Magnetic moments of Li3NiIrO5 (P-1)

The starting structure is that of Li3FeIrO5 (P-1), with Fe replaced by Ni.

Method
VASP relaxed the atoms and the lattice in PBE+U, with PBE PAW potentials (Li_sv, O, Ni_pv, Ir), a 520 eV cutoff, Gaussian smearing of 0.05 eV, U = 6.2 eV on Ni d and 5×4×4 k-points along the computed cell's own vectors. r2SCAN was run once at that geometry, with no U, from the same starting spins. The spins are collinear and spin–orbit coupling is left out, so no moment has an orbital part. An atom's moment is the part within a sphere round it, so the atoms' moments needn't add up to the cell's. In a test, such moments on V to Ni lay typically 0.2 to 0.4 μB from measured ordered moments. In a test, a search of spin orders like the one below ended with antiparallel spins for three in four known antiferromagnets, and with parallel ones for seven in eight ferromagnets.

Computing times, on virtual CPUs of a shared Intel Xeon server
Method | k-points | Work | Runs | Total CPU time
PBE+U (VASP) | 5×4×4 | 1 cell of 20 atoms, relaxed | 18 | 7.3 h
r2SCAN (VASP) | 5×4×4 | 1 cell of 20 atoms, fixed geometry | 1 | 78 min
A total includes any relaxation, mostly from another method's geometry, and further runs for band edges, spin states, other properties or references, whose cells and meshes can differ.

The PBE+U formation energy is against the pure elements, each relaxed by the same method but with no U on Ni. It includes the fitted corrections of Wang et al. (2021) that the Materials Project uses: −0.687 eV for each O and −2.541 eV for each Ni. In a test on known compounds, such values lay typically 0.05 eV per atom from measured enthalpies, and over 0.18 in one case of ten. It doesn't show whether the crystal is stable against other compounds.

Structure
The crystal is triclinic (P-1). Its 20-atom cell in extended XYZ format, in Å:
20
Lattice="5.1323 0.0372 -0.019 -1.6867 5.6567 0.1437 -0.8948 -1.7704 6.3822" pbc="T T T"
Li 1.219 1.173 1.939
Li -1.304 3.521 5.889
Li -1.291 1.943 3.263
Li 3.855 0.403 0.618
Li 1.332 2.75 4.568
Li -0.447 -0.885 3.191
O -1.184 4.933 1.426
O 2.927 1.647 5.162
O 2.882 0.084 2.61
O 1.239 4.208 0.179
O 0.501 0.868 3.952
O 1.312 -0.284 6.328
O -0.331 3.839 3.896
O -0.376 2.277 1.345
O 3.735 -1.01 5.081
O 2.05 3.055 2.555
Ni -0.454 0.68 5.801
Ni 3.005 3.243 0.706
Ir 2.115 -0.077 4.494
Ir 0.436 4 2.012

Spin moments in μB, in the same order of atoms:
PBE+U: 0.00 0.00 0.00 0.00 0.00 0.00 0.16 −0.02 0.00 0.02 −0.17 −0.02 0.00 0.02 −0.16 0.17 1.73 −1.73 −0.99 0.99
r2SCAN: 0.00 0.00 0.00 0.00 0.00 0.00 0.15 −0.03 0.00 0.03 −0.17 −0.03 0.00 0.03 −0.15 0.17 1.55 −1.55 −1.08 1.08

Results
Property | Method and value
Net spin moment of the 20-atom cell | PBE+U gives 0.00 μB, r2SCAN gives 0.00 μB
Formation energy | PBE+U gives −1.730 eV/atom
Volume | PBE+U gives 9.34 Å³ per atom

In PBE+U the state given has antiparallel spins that cancel, and a gap at the computed k-points. Its spins started with sizes of 1 μB on Ni and 1 μB on Ir. The crystal was first relaxed from a start with parallel spins, and two other patterns of signs were then tried at that geometry. The lower lay 37 meV per atom of Ir or Ni below the first state, so it was relaxed in its turn and is the one given. The first had parallel spins, with a net moment of 7.99 μB for this cell. An order that wasn't tried may lie lower. The relaxation kept the symmetry of the atoms and their starting spins. Any distortions of under 0.02 Å were then averaged out.